Relaxed structures: SrSe2

In SrSe2, a fraction x of the Se atoms was replaced by Te. Every composition used one cell of 12 atoms with 8 of these sites, and the atoms and the lattice relaxed.

SrSe2 (C2/c), relaxed in r2SCAN:
{"group": "C2/c", "cell": {"a": 9.611, "b": 4.757, "c": 8.849, "beta": 119.23}, "sites": [["Se", "8f", 0.1564, 0.3763, 0.0302], ["Sr", "4e", 0, 0.1273, 0.25]]}

Sr4Te3Se5 (P1), relaxed in PBEsol:
12
Lattice="-0.0288 4.8043 0.0011 -4.3859 0.0283 7.7918 5.4316 -0.0311 7.8255" pbc="T T T"
Se 1.396 0.519 3.613
Te -0.827 1.87 4.155
Sr -3.276 0.574 5.856
Sr 1.583 3.006 5.944
Se 4.02 1.829 7.531
Se -0.85 4.253 7.57
Se 1.899 0.603 8
Te -3.083 2.95 8.163
Sr -0.472 1.778 9.708
Sr 4.179 4.27 9.721
Se 1.9 2.923 11.463
Te -0.368 4.234 11.987

SrTeSe (Cc), relaxed in r2SCAN:
{"group": "Cc", "cell": {"a": 10.125, "b": 4.946, "c": 9.207, "beta": 119.9}, "sites": [["Se", "4a", 0.1538, 0.3853, 0.0319], ["Sr", "4a", 0.0007, 0.1259, 0.2512], ["Te", "4a", 0.3455, 0.1232, 0.9669]]}

SrTeSe (Cc), relaxed in PBEsol:
{"group": "Cc", "cell": {"a": 9.946, "b": 4.852, "c": 9.008, "beta": 119.25}, "sites": [["Se", "4a", 0.1518, 0.3886, 0.0348], ["Sr", "4a", 0.0009, 0.1186, 0.2505], ["Te", "4a", 0.3473, 0.1162, 0.9647]]}

Sr2Te3Se (P1), relaxed in r2SCAN:
12
Lattice="0.0754 4.9942 0.004 -4.767 -0.0627 8.2049 5.5998 0.096 8.0644" pbc="T T T"
Sr -1.06 4.372 2.159
Se 1.487 0.648 3.844
Te -1.038 1.872 4.345
Sr 1.599 3.139 5.932
Te 4.212 2.01 7.794
Te -0.934 4.427 7.867
Te 1.838 0.592 8.404
Te -3.308 3.01 8.476
Sr -0.681 1.891 10.291
Se 1.941 3.161 11.981
Te -0.583 4.385 12.482
Sr 1.977 0.659 14.065

Sr2Te3Se (P1), relaxed in PBEsol:
12
Lattice="0.079 4.8992 0.0155 -4.6639 -0.0474 8.0136 5.593 0.1171 7.9431" pbc="T T T"
Sr -1.024 4.314 2.121
Se 1.513 0.644 3.753
Te -1.007 1.854 4.288
Sr 1.612 3.07 5.834
Te 4.227 2.021 7.656
Te -0.862 4.388 7.699
Te 1.864 0.567 8.265
Te -3.225 2.934 8.308
Sr -0.599 1.899 10.092
Se 2.017 3.129 11.739
Te -0.503 4.338 12.275
Sr 2.037 0.655 13.805

SrTe2 (C2/c), relaxed in r2SCAN:
{"group": "C2/c", "cell": {"a": 10.685, "b": 5.106, "c": 9.468, "beta": 120.68}, "sites": [["Sr", "4e", 0, 0.121, 0.25], ["Te", "8f", 0.1529, 0.385, 0.0363]]}

SrTe2 (C2/c), relaxed in PBEsol:
{"group": "C2/c", "cell": {"a": 10.546, "b": 4.986, "c": 9.2, "beta": 119.82}, "sites": [["Sr", "4e", 0, 0.1124, 0.25], ["Te", "8f", 0.1525, 0.3914, 0.0393]]}
